Magnetic moments of Na5FeGe2O8 (C2)

The starting structure is that of Li5AlSi2O8 (C2), with Al replaced by Fe, Si replaced by Ge, and Li replaced by Na.

VASP relaxed the atoms and the lattice in PBE+U, with PBE PAW potentials (O, Na_pv, Fe_pv, Ge_d), a 520 eV cutoff, Gaussian smearing of 0.05 eV, U = 5.3 eV on Fe d and 4×4×3 k-points along the computed cell's own vectors. r2SCAN was run once at that geometry, with no U, from the same starting spins. The spins are collinear and spin–orbit coupling is left out, so no moment has an orbital part. An atom's moment is the part within a sphere round it, so the atoms' moments needn't add up to the cell's. In a test, such moments on V to Ni lay typically 0.2 to 0.4 μB from measured ordered moments.

Computing times, on virtual CPUs of a shared server
Method | k-points | Work | Runs | Total CPU time
PBE+U (VASP) | 4×4×3 | 1 cell of 16 atoms, relaxed | 2 | 13 min
r2SCAN (VASP) | 4×4×3 | 1 cell of 16 atoms, fixed geometry | 1 | 25 min
A total includes any relaxation, mostly from another method's geometry, and further runs for band edges, spin states, other properties or references, whose cells and meshes can differ.

The PBE+U formation energy is against the pure elements, each relaxed by the same method but with no U on Fe. It includes the fitted corrections of Wang et al. (2021) that the Materials Project uses: −0.687 eV for each O and −2.256 eV for each Fe. In a test on known compounds, such values lay typically 0.05 eV per atom from measured enthalpies, and over 0.18 in one case of ten. It doesn't show whether the crystal is stable against other compounds.

Net spin moment of the 16-atom cell: PBE+U gives 5.00 μB, r2SCAN gives 5.00 μB
Formation energy: PBE+U gives −2.020 eV/atom
Volume: PBE+U gives 14.98 Å³ per atom

In PBE+U the state given has parallel spins, and a gap at the computed k-points. Its spins started with sizes of 5 μB on Fe. The crystal was relaxed from a start with parallel spins. No other order was tried, so the true one is left open. The relaxation kept the symmetry of the atoms and their starting spins. Any distortions of under 0.02 Å were then averaged out.

The crystal is monoclinic, C2 (No. 5), with a = 8.078 Å, b = 8.114 Å, c = 7.315 Å, β = 90.1°. These and the sites are of the conventional cell, and the computed one has 16 atoms.

Element | Site | Position | Spin moment in PBE+U (μB) | Spin moment in r2SCAN (μB)
O | 4c | 0.0727, 0.1927, 0.2935 | 0.14 | 0.18
O | 4c | 0.0366, 0.8432, 0.2560 | 0.01 | 0.01
O | 4c | 0.2958, 0.0118, 0.0488 | 0.01 | 0.01
O | 4c | 0.1749, 0.4685, 0.5519 | 0.12 | 0.16
Na | 2a | 0, 0.3086, 0 | 0.00 | 0.00
Na | 2b | 0, 0.6942, 1/2 | 0.00 | 0.00
Na | 2a | 0, 0.7000, 0 | 0.00 | 0.00
Na | 4c | 0.2928, 0.4781, 0.2470 | 0.00 | 0.00
Fe | 2b | 0, 0.3141, 1/2 | 4.22 | 4.03
Ge | 4c | 0.1857, 0.9972, 0.2529 | 0.02 | 0.02